Relaxed structures: WReS2Se2

In WReS2Se2, a fraction x of the Se atoms was replaced by Te. Every composition used one cell of 12 atoms with 4 of these sites, and the atoms and the lattice relaxed.

WReS2Te2 (Pm), spin-polarized, unstable to distortion according to a learned potential, relaxed in PBE+D3(BJ) (VASP):
{"group": "Pm", "cell": {"a": 5.78, "b": 3.31, "c": 12.985, "beta": 91.4}, "sites": [["Re", "1a", 0.1046, 0, 0.262], ["Re", "1a", 0.8321, 0, 0.7382], ["S", "1a", 0.1685, 0, 0.628], ["S", "1a", 0.8195, 0, 0.3887], ["S", "1b", 0.6824, 0.5, 0.62], ["S", "1b", 0.6898, 0.5, 0.8538], ["Te", "1a", 0.1853, 0, 0.883], ["Te", "1a", 0.8077, 0, 0.1002], ["Te", "1b", 0.3198, 0.5, 0.1311], ["Te", "1b", 0.3297, 0.5, 0.3956], ["W", "1b", 0.3627, 0.5, 0.7359], ["W", "1b", 0.698, 0.5, 0.2635]]}
